Relaxed structures: Sr2Ir3PtGa4

One point defect at a time was put into Sr2Ir3PtGa4: Pt-on-Ga antisite (site 1 of 3); Pt-on-Ir antisite (4-fold site); Pt interstitial. The perfect cell has 30 atoms. Its lattice was held, and the atoms relaxed.

Sr2Ir3PtGa4 (P-4m2), relaxed in r2SCAN:
{"group": "P-4m2", "cell": {"a": 4.302, "c": 10.315}, "sites": [["Ga", "1c", 0.5, 0.5, 0.5], ["Ga", "1d", 0, 0, 0.5], ["Ga", "2g", 0, 0.5, 0.1281], ["Ir", "1a", 0, 0, 0], ["Ir", "2g", 0, 0.5, 0.3724], ["Pt", "1b", 0.5, 0.5, 0], ["Sr", "2g", 0, 0.5, 0.7529]]}

Sr2Ir3PtGa4 (P-4m2), relaxed in PBEsol:
{"group": "P-4m2", "cell": {"a": 4.262, "c": 10.328}, "sites": [["Ga", "1c", 0.5, 0.5, 0.5], ["Ga", "1d", 0, 0, 0.5], ["Ga", "2g", 0, 0.5, 0.1293], ["Ir", "1a", 0, 0, 0], ["Ir", "2g", 0, 0.5, 0.3715], ["Pt", "1b", 0.5, 0.5, 0], ["Sr", "2g", 0, 0.5, 0.7527]]}

Sr2Ir3PtGa4 (P-4m2), relaxed in r2SCAN+D3(BJ):
{"group": "P-4m2", "cell": {"a": 4.279, "c": 10.273}, "sites": [["Ga", "1c", 0.5, 0.5, 0.5], ["Ga", "1d", 0, 0, 0.5], ["Ga", "2g", 0, 0.5, 0.1285], ["Ir", "1a", 0, 0, 0], ["Ir", "2g", 0, 0.5, 0.372], ["Pt", "1b", 0.5, 0.5, 0], ["Sr", "2g", 0, 0.5, 0.7527]]}

A neutral Pt-on-Ga antisite (site 1 of 3) in Sr2Ir3PtGa4 (P-4m2), 30-atom cell, relaxed in r2SCAN:
{"group": "C222", "cell": {"a": 6.084, "b": 18.251, "c": 10.315}, "sites": [["Ga", "2d", 0, 0, 0.5], ["Ga", "4h", 0, 0.1673, 0.5], ["Ga", "4h", 0, 0.336, 0.5], ["Ga", "4k", 0.25, 0.25, 0.1303], ["Ga", "8l", 0.2459, 0.0847, 0.8727], ["Ir", "2a", 0, 0, 0], ["Ir", "4g", 0, 0.3325, 0], ["Ir", "4k", 0.25, 0.25, 0.3741], ["Ir", "8l", 0.239, 0.0858, 0.6314], ["Pt", "2b", 0, 0.5, 0], ["Pt", "2c", 0, 0.5, 0.5], ["Pt", "4g", 0, 0.1684, 0], ["Sr", "4k", 0.25, 0.25, 0.7503], ["Sr", "8l", 0.2471, 0.4176, 0.2486]]}

A neutral Pt-on-Ga antisite (site 1 of 3) in Sr2Ir3PtGa4 (P-4m2), 30-atom cell, relaxed in PBEsol:
{"group": "C222", "cell": {"a": 6.027, "b": 18.082, "c": 10.328}, "sites": [["Ga", "2d", 0, 0, 0.5], ["Ga", "4h", 0, 0.1673, 0.5], ["Ga", "4h", 0, 0.3362, 0.5], ["Ga", "4k", 0.25, 0.25, 0.1317], ["Ga", "8l", 0.2463, 0.0847, 0.8716], ["Ir", "2a", 0, 0, 0], ["Ir", "4g", 0, 0.3324, 0], ["Ir", "4k", 0.25, 0.25, 0.3733], ["Ir", "8l", 0.2393, 0.0856, 0.6324], ["Pt", "2b", 0, 0.5, 0], ["Pt", "2c", 0, 0.5, 0.5], ["Pt", "4g", 0, 0.1685, 0], ["Sr", "4k", 0.25, 0.25, 0.7501], ["Sr", "8l", 0.2473, 0.4176, 0.2487]]}

A neutral Pt-on-Ga antisite (site 1 of 3) in Sr2Ir3PtGa4 (P-4m2), 30-atom cell, relaxed in r2SCAN+D3(BJ):
{"group": "C222", "cell": {"a": 6.051, "b": 18.153, "c": 10.273}, "sites": [["Ga", "2d", 0, 0, 0.5], ["Ga", "4h", 0, 0.1674, 0.5], ["Ga", "4h", 0, 0.336, 0.5], ["Ga", "4k", 0.25, 0.25, 0.1307], ["Ga", "8l", 0.2459, 0.0847, 0.8724], ["Ir", "2a", 0, 0, 0], ["Ir", "4g", 0, 0.3325, 0], ["Ir", "4k", 0.25, 0.25, 0.3737], ["Ir", "8l", 0.2387, 0.0858, 0.6319], ["Pt", "2b", 0, 0.5, 0], ["Pt", "2c", 0, 0.5, 0.5], ["Pt", "4g", 0, 0.1684, 0], ["Sr", "4k", 0.25, 0.25, 0.7503], ["Sr", "8l", 0.247, 0.4176, 0.2488]]}

A neutral Pt-on-Ir antisite (4-fold site) in Sr2Ir3PtGa4 (P-4m2), 30-atom cell, relaxed in r2SCAN:
{"group": "C222", "cell": {"a": 6.084, "b": 18.251, "c": 10.315}, "sites": [["Ga", "2c", 0, 0.5, 0.5], ["Ga", "2d", 0, 0, 0.5], ["Ga", "4h", 0, 0.1663, 0.5], ["Ga", "4h", 0, 0.3338, 0.5], ["Ga", "4k", 0.25, 0.25, 0.1302], ["Ga", "8l", 0.2452, 0.4148, 0.8705], ["Ir", "4g", 0, 0.3325, 0], ["Ir", "4k", 0.25, 0.25, 0.3733], ["Ir", "8l", 0.2497, 0.083, 0.6282], ["Pt", "2a", 0, 0, 0], ["Pt", "2b", 0, 0.5, 0], ["Pt", "4g", 0, 0.167, 0], ["Sr", "4k", 0.25, 0.25, 0.7503], ["Sr", "8l", 0.2492, 0.0835, 0.2484]]}

A neutral Pt-on-Ir antisite (4-fold site) in Sr2Ir3PtGa4 (P-4m2), 30-atom cell, relaxed in PBEsol:
{"group": "C222", "cell": {"a": 6.027, "b": 18.082, "c": 10.328}, "sites": [["Ga", "2c", 0, 0.5, 0.5], ["Ga", "2d", 0, 0, 0.5], ["Ga", "4h", 0, 0.1662, 0.5], ["Ga", "4h", 0, 0.3339, 0.5], ["Ga", "4k", 0.25, 0.25, 0.1316], ["Ga", "8l", 0.2455, 0.4148, 0.8695], ["Ir", "4g", 0, 0.3324, 0], ["Ir", "4k", 0.25, 0.25, 0.3727], ["Ir", "8l", 0.2496, 0.083, 0.629], ["Pt", "2a", 0, 0, 0], ["Pt", "2b", 0, 0.5, 0], ["Pt", "4g", 0, 0.1672, 0], ["Sr", "4k", 0.25, 0.25, 0.75], ["Sr", "8l", 0.2494, 0.0835, 0.2486]]}

A neutral Pt-on-Ir antisite (4-fold site) in Sr2Ir3PtGa4 (P-4m2), 30-atom cell, relaxed in r2SCAN+D3(BJ):
{"group": "C222", "cell": {"a": 6.051, "b": 18.153, "c": 10.273}, "sites": [["Ga", "2c", 0, 0.5, 0.5], ["Ga", "2d", 0, 0, 0.5], ["Ga", "4h", 0, 0.1663, 0.5], ["Ga", "4h", 0, 0.3339, 0.5], ["Ga", "4k", 0.25, 0.25, 0.1306], ["Ga", "8l", 0.2454, 0.4148, 0.8702], ["Ir", "4g", 0, 0.3325, 0], ["Ir", "4k", 0.25, 0.25, 0.373], ["Ir", "8l", 0.2497, 0.083, 0.6286], ["Pt", "2a", 0, 0, 0], ["Pt", "2b", 0, 0.5, 0], ["Pt", "4g", 0, 0.167, 0], ["Sr", "4k", 0.25, 0.25, 0.7502], ["Sr", "8l", 0.2493, 0.0835, 0.2485]]}

A neutral Pt interstitial in Sr2Ir3PtGa4 (P-4m2), 30-atom cell, relaxed in r2SCAN:
31
Lattice="4.3019 4.3019 0 -8.6038 4.3019 0 0 0 10.3151" pbc="T T T"
Pt 2.082 2.151 0.038
Ir -4.398 4.343 0.032
Ir -0.042 4.26 0.032
Pt -2.234 2.113 0.053
Ir 4.233 4.302 0.116
Pt -2.207 6.491 0.053
Ga -2.22 4.302 1.263
Ga -6.538 4.326 1.386
Ga 2.097 4.278 1.386
Sr -0.069 6.453 2.52
Sr -0.089 2.148 2.593
Sr -4.352 6.456 2.593
Ir -2.22 4.302 3.734
Ir -6.507 4.29 3.864
Ir 2.067 4.313 3.864
Ga -2.274 2.189 5.117
Ga 2.082 2.151 5.148
Ga -4.318 4.254 5.07
Ga -0.123 4.35 5.07
Ga 4.233 4.302 5.109
Ga -2.167 6.415 5.117
Ir -0.127 2.223 6.37
Ir -4.314 6.381 6.37
Ir -0.069 6.453 6.492
Sr -6.024 4.323 7.737
Sr 1.584 4.281 7.737
Pt 4.233 4.302 7.696
Sr -2.22 4.302 7.782
Ga -0.11 2.11 9.066
Ga -4.331 6.494 9.066
Ga -0.069 6.453 9.078

A neutral Pt interstitial in Sr2Ir3PtGa4 (P-4m2), 30-atom cell, relaxed in PBEsol:
31
Lattice="4.2619 4.2619 0 -8.5238 4.2619 0 0 0 10.328" pbc="T T T"
Pt 2.062 2.131 0.031
Ir -0.042 4.225 0.032
Ir -4.358 4.298 0.032
Pt -2.216 2.093 0.054
Ir 4.193 4.262 0.106
Pt -2.184 6.431 0.054
Ga -2.2 4.262 1.279
Ga 2.078 4.235 1.397
Ga -6.478 4.289 1.397
Sr -0.069 6.393 2.524
Sr -0.088 2.128 2.596
Sr -4.311 6.396 2.596
Ir -2.2 4.262 3.734
Ir -6.45 4.257 3.86
Ir 2.051 4.267 3.86
Ga -2.256 2.164 5.118
Ga -4.282 4.211 5.077
Ga -0.118 4.313 5.077
Ga 4.193 4.262 5.121
Ga -2.143 6.359 5.118
Ga 2.062 2.131 5.167
Ir -0.134 2.208 6.391
Ir -4.265 6.316 6.391
Ir -0.069 6.393 6.512
Sr 1.564 4.242 7.746
Sr -5.963 4.281 7.746
Pt 4.193 4.262 7.712
Sr -2.2 4.262 7.788
Ga -0.113 2.103 9.062
Ga -4.286 6.421 9.062
Ga -0.069 6.393 9.073

A neutral Pt interstitial in Sr2Ir3PtGa4 (P-4m2), 30-atom cell, relaxed in r2SCAN+D3(BJ):
31
Lattice="4.2787 4.2787 0 -8.5574 4.2787 0 0 0 10.2729" pbc="T T T"
Pt 2.07 2.139 0.035
Ir -0.042 4.238 0.032
Ir -4.375 4.319 0.032
Pt -2.221 2.101 0.052
Ir 4.21 4.279 0.116
Pt -2.196 6.457 0.052
Ga -2.208 4.279 1.26
Ga -6.502 4.304 1.384
Ga 2.085 4.253 1.384
Sr -0.069 6.418 2.508
Sr -0.089 2.137 2.584
Sr -4.328 6.42 2.584
Ir -2.208 4.279 3.714
Ir -6.473 4.269 3.845
Ir 2.057 4.288 3.845
Ga -4.295 4.225 5.048
Ga -0.122 4.332 5.048
Ga 2.07 2.139 5.132
Ga -2.265 2.176 5.094
Ga 4.21 4.279 5.091
Ga -2.152 6.381 5.094
Ir -0.13 2.219 6.347
Ir -4.287 6.338 6.347
Ir -0.069 6.418 6.473
Sr -5.992 4.299 7.705
Sr -2.208 4.279 7.75
Sr 1.575 4.259 7.705
Pt 4.21 4.279 7.664
Ga -0.11 2.103 9.021
Ga -0.069 6.418 9.038
Ga -4.307 6.454 9.021
